Relaxed structures: MgCdHgS3

In MgCdHgS3, one Hg atom in 6 (site 2 of 2) was replaced by Al, Cu or Ga. All runs used one cell of 36 atoms, in which the atoms and the lattice relaxed.

MgCdHgS3 (P3m1), relaxed in r2SCAN:
{"group": "P3m1", "cell": {"a": 4.122, "c": 20.119}, "sites": [["Cd", "1b", "1/3", "2/3", 0.164], ["Cd", "1c", "2/3", "1/3", 0.836], ["Hg", "1b", "1/3", "2/3", 0.6658], ["Hg", "1c", "2/3", "1/3", 0.3366], ["Mg", "1a", 0, 0, 0.4984], ["Mg", "1a", 0, 0, 0.9987], ["S", "1a", 0, 0, 0.1204], ["S", "1a", 0, 0, 0.6201], ["S", "1b", "1/3", "2/3", 0.2903], ["S", "1b", "1/3", "2/3", 0.7927], ["S", "1c", "2/3", "1/3", 0.464], ["S", "1c", "2/3", "1/3", 0.9629]]}

MgCdHgS3 (P3m1), relaxed in PBEsol:
{"group": "P3m1", "cell": {"a": 4.1, "c": 19.931}, "sites": [["Cd", "1b", "1/3", "2/3", 0.1641], ["Cd", "1c", "2/3", "1/3", 0.8356], ["Hg", "1b", "1/3", "2/3", 0.6656], ["Hg", "1c", "2/3", "1/3", 0.336], ["Mg", "1a", 0, 0, 0.4982], ["Mg", "1a", 0, 0, 0.9986], ["S", "1a", 0, 0, 0.1214], ["S", "1a", 0, 0, 0.6211], ["S", "1b", "1/3", "2/3", 0.2905], ["S", "1b", "1/3", "2/3", 0.7928], ["S", "1c", "2/3", "1/3", 0.4634], ["S", "1c", "2/3", "1/3", 0.9625]]}

MgCdHgS3 (P3m1), relaxed in r2SCAN+D3(BJ):
{"group": "P3m1", "cell": {"a": 4.101, "c": 20.014}, "sites": [["Cd", "1b", "1/3", "2/3", 0.164], ["Cd", "1c", "2/3", "1/3", 0.8362], ["Hg", "1b", "1/3", "2/3", 0.6657], ["Hg", "1c", "2/3", "1/3", 0.3368], ["Mg", "1a", 0, 0, 0.4983], ["Mg", "1a", 0, 0, 0.9986], ["S", "1a", 0, 0, 0.1203], ["S", "1a", 0, 0, 0.62], ["S", "1b", "1/3", "2/3", 0.2902], ["S", "1b", "1/3", "2/3", 0.7927], ["S", "1c", "2/3", "1/3", 0.4641], ["S", "1c", "2/3", "1/3", 0.963]]}

MgCdHgS3 (P3m1), relaxed in revPBE0:
{"group": "P3m1", "cell": {"a": 4.149, "c": 20.238}, "sites": [["Cd", "1b", "1/3", "2/3", 0.8358], ["Cd", "1c", "2/3", "1/3", 0.1642], ["Hg", "1b", "1/3", "2/3", 0.3364], ["Hg", "1c", "2/3", "1/3", 0.6654], ["Mg", "1a", 0, 0, 0.4986], ["Mg", "1a", 0, 0, 0.9989], ["S", "1a", 0, 0, 0.1207], ["S", "1a", 0, 0, 0.6205], ["S", "1b", "1/3", "2/3", 0.4636], ["S", "1b", "1/3", "2/3", 0.9627], ["S", "1c", "2/3", "1/3", 0.2909], ["S", "1c", "2/3", "1/3", 0.7924]]}

Al substituting for Hg (site 2 of 2) in MgCdHgS3 (P3m1), 1 in 6, spin-polarized, relaxed in r2SCAN:
{"group": "P31m", "cell": {"a": 7.141, "c": 19.979}, "sites": [["Al", "1a", 0, 0, 0.6639], ["Cd", "1a", 0, 0, 0.1649], ["Cd", "2b", "1/3", "2/3", 0.1646], ["Cd", "3c", 0, 0.6691, 0.8338], ["Hg", "2b", "1/3", "2/3", 0.6642], ["Hg", "3c", 0, 0.6657, 0.3367], ["Mg", "3c", 0, 0.3271, 0.4998], ["Mg", "3c", 0, 0.3351, 0.998], ["S", "1a", 0, 0, 0.2922], ["S", "1a", 0, 0, 0.7791], ["S", "2b", "1/3", "2/3", 0.2915], ["S", "2b", "1/3", "2/3", 0.7935], ["S", "3c", 0, 0.2974, 0.6246], ["S", "3c", 0, 0.3335, 0.12], ["S", "3c", 0, 0.6616, 0.467], ["S", "3c", 0, 0.67, 0.9609]]}

Al substituting for Hg (site 2 of 2) in MgCdHgS3 (P3m1), 1 in 6, spin-polarized, relaxed in PBEsol:
{"group": "P31m", "cell": {"a": 7.099, "c": 19.819}, "sites": [["Al", "1a", 0, 0, 0.3355], ["Cd", "1a", 0, 0, 0.8349], ["Cd", "2b", "1/3", "2/3", 0.8352], ["Cd", "3c", 0, 0.6681, 0.1664], ["Hg", "2b", "1/3", "2/3", 0.3358], ["Hg", "3c", 0, 0.6658, 0.6638], ["Mg", "3c", 0, 0.3272, 0.5006], ["Mg", "3c", 0, 0.3352, 0.0019], ["S", "1a", 0, 0, 0.2193], ["S", "1a", 0, 0, 0.7077], ["S", "2b", "1/3", "2/3", 0.207], ["S", "2b", "1/3", "2/3", 0.7084], ["S", "3c", 0, 0.3004, 0.3749], ["S", "3c", 0, 0.3334, 0.879], ["S", "3c", 0, 0.6617, 0.5339], ["S", "3c", 0, 0.6699, 0.0395]]}

Al substituting for Hg (site 2 of 2) in MgCdHgS3 (P3m1), 1 in 6, spin-polarized, relaxed in r2SCAN+D3(BJ):
{"group": "P31m", "cell": {"a": 7.104, "c": 19.866}, "sites": [["Al", "1a", 0, 0, 0.3361], ["Cd", "1a", 0, 0, 0.8351], ["Cd", "2b", "1/3", "2/3", 0.8354], ["Cd", "3c", 0, 0.6692, 0.1662], ["Hg", "2b", "1/3", "2/3", 0.3362], ["Hg", "3c", 0, 0.6657, 0.663], ["Mg", "3c", 0, 0.3271, 0.5002], ["Mg", "3c", 0, 0.3352, 0.0021], ["S", "1a", 0, 0, 0.2207], ["S", "1a", 0, 0, 0.7077], ["S", "2b", "1/3", "2/3", 0.2067], ["S", "2b", "1/3", "2/3", 0.7085], ["S", "3c", 0, 0.2977, 0.3755], ["S", "3c", 0, 0.3335, 0.88], ["S", "3c", 0, 0.6615, 0.5327], ["S", "3c", 0, 0.67, 0.039]]}

Cu substituting for Hg (site 2 of 2) in MgCdHgS3 (P3m1), 1 in 6, spin-polarized, relaxed in r2SCAN:
{"group": "P31m", "cell": {"a": 7.077, "c": 20.016}, "sites": [["Cd", "1a", 0, 0, 0.8353], ["Cd", "2b", "1/3", "2/3", 0.8358], ["Cd", "3c", 0, 0.675, 0.1676], ["Cu", "1a", 0, 0, 0.3353], ["Hg", "2b", "1/3", "2/3", 0.3374], ["Hg", "3c", 0, 0.6658, 0.6606], ["Mg", "3c", 0, 0.3293, 0.497], ["Mg", "3c", 0, 0.3338, 0.0032], ["S", "1a", 0, 0, 0.2191], ["S", "1a", 0, 0, 0.7082], ["S", "2b", "1/3", "2/3", 0.2092], ["S", "2b", "1/3", "2/3", 0.7089], ["S", "3c", 0, 0.3042, 0.3744], ["S", "3c", 0, 0.3332, 0.8807], ["S", "3c", 0, 0.6633, 0.5328], ["S", "3c", 0, 0.6678, 0.04]]}

Cu substituting for Hg (site 2 of 2) in MgCdHgS3 (P3m1), 1 in 6, spin-polarized, relaxed in PBEsol:
{"group": "P31m", "cell": {"a": 7.039, "c": 19.809}, "sites": [["Cd", "1a", 0, 0, 0.8352], ["Cd", "2b", "1/3", "2/3", 0.8356], ["Cd", "3c", 0, 0.3254, 0.1685], ["Cu", "1a", 0, 0, 0.335], ["Hg", "2b", "1/3", "2/3", 0.3383], ["Hg", "3c", 0, 0.334, 0.661], ["Mg", "3c", 0, 0.6661, 0.0036], ["Mg", "3c", 0, 0.6705, 0.4966], ["S", "1a", 0, 0, 0.2192], ["S", "1a", 0, 0, 0.708], ["S", "2b", "1/3", "2/3", 0.2094], ["S", "2b", "1/3", "2/3", 0.7086], ["S", "3c", 0, 0.3322, 0.0407], ["S", "3c", 0, 0.3365, 0.5332], ["S", "3c", 0, 0.6668, 0.8799], ["S", "3c", 0, 0.6959, 0.373]]}

Cu substituting for Hg (site 2 of 2) in MgCdHgS3 (P3m1), 1 in 6, spin-polarized, relaxed in r2SCAN+D3(BJ):
{"group": "P31m", "cell": {"a": 7.04, "c": 19.907}, "sites": [["Cd", "1a", 0, 0, 0.8353], ["Cd", "2b", "1/3", "2/3", 0.8358], ["Cd", "3c", 0, 0.6749, 0.1676], ["Cu", "1a", 0, 0, 0.3351], ["Hg", "2b", "1/3", "2/3", 0.3378], ["Hg", "3c", 0, 0.6658, 0.6604], ["Mg", "3c", 0, 0.3293, 0.4969], ["Mg", "3c", 0, 0.3339, 0.0033], ["S", "1a", 0, 0, 0.2192], ["S", "1a", 0, 0, 0.7082], ["S", "2b", "1/3", "2/3", 0.2095], ["S", "2b", "1/3", "2/3", 0.7089], ["S", "3c", 0, 0.304, 0.3744], ["S", "3c", 0, 0.3332, 0.8809], ["S", "3c", 0, 0.6633, 0.5326], ["S", "3c", 0, 0.6677, 0.04]]}

Ga substituting for Hg (site 2 of 2) in MgCdHgS3 (P3m1), 1 in 6, spin-polarized, relaxed in r2SCAN:
{"group": "P31m", "cell": {"a": 7.15, "c": 19.958}, "sites": [["Cd", "1a", 0, 0, 0.8352], ["Cd", "2b", "1/3", "2/3", 0.8355], ["Cd", "3c", 0, 0.3314, 0.1663], ["Ga", "1a", 0, 0, 0.3365], ["Hg", "2b", "1/3", "2/3", 0.336], ["Hg", "3c", 0, 0.3342, 0.6635], ["Mg", "3c", 0, 0.6651, 0.002], ["Mg", "3c", 0, 0.6721, 0.5004], ["S", "1a", 0, 0, 0.2196], ["S", "1a", 0, 0, 0.7077], ["S", "2b", "1/3", "2/3", 0.2068], ["S", "2b", "1/3", "2/3", 0.7084], ["S", "3c", 0, 0.3304, 0.0389], ["S", "3c", 0, 0.3377, 0.5329], ["S", "3c", 0, 0.6665, 0.8798], ["S", "3c", 0, 0.6978, 0.3753]]}

Ga substituting for Hg (site 2 of 2) in MgCdHgS3 (P3m1), 1 in 6, spin-polarized, relaxed in PBEsol:
{"group": "P31m", "cell": {"a": 7.108, "c": 19.799}, "sites": [["Cd", "1a", 0, 0, 0.8351], ["Cd", "2b", "1/3", "2/3", 0.8353], ["Cd", "3c", 0, 0.3323, 0.1664], ["Ga", "1a", 0, 0, 0.3357], ["Hg", "2b", "1/3", "2/3", 0.3361], ["Hg", "3c", 0, 0.334, 0.664], ["Mg", "3c", 0, 0.665, 0.0019], ["Mg", "3c", 0, 0.6717, 0.5008], ["S", "1a", 0, 0, 0.2179], ["S", "1a", 0, 0, 0.7077], ["S", "2b", "1/3", "2/3", 0.2073], ["S", "2b", "1/3", "2/3", 0.7082], ["S", "3c", 0, 0.3305, 0.0393], ["S", "3c", 0, 0.3374, 0.5338], ["S", "3c", 0, 0.6665, 0.8788], ["S", "3c", 0, 0.6946, 0.3748]]}

Ga substituting for Hg (site 2 of 2) in MgCdHgS3 (P3m1), 1 in 6, spin-polarized, relaxed in r2SCAN+D3(BJ):
{"group": "P31m", "cell": {"a": 7.115, "c": 19.842}, "sites": [["Cd", "1a", 0, 0, 0.8352], ["Cd", "2b", "1/3", "2/3", 0.8355], ["Cd", "3c", 0, 0.6687, 0.1663], ["Ga", "1a", 0, 0, 0.3365], ["Hg", "2b", "1/3", "2/3", 0.3364], ["Hg", "3c", 0, 0.6658, 0.6632], ["Mg", "3c", 0, 0.328, 0.5005], ["Mg", "3c", 0, 0.335, 0.0021], ["S", "1a", 0, 0, 0.2195], ["S", "1a", 0, 0, 0.7077], ["S", "2b", "1/3", "2/3", 0.2069], ["S", "2b", "1/3", "2/3", 0.7083], ["S", "3c", 0, 0.3024, 0.3754], ["S", "3c", 0, 0.3335, 0.8799], ["S", "3c", 0, 0.6622, 0.5326], ["S", "3c", 0, 0.6697, 0.0388]]}
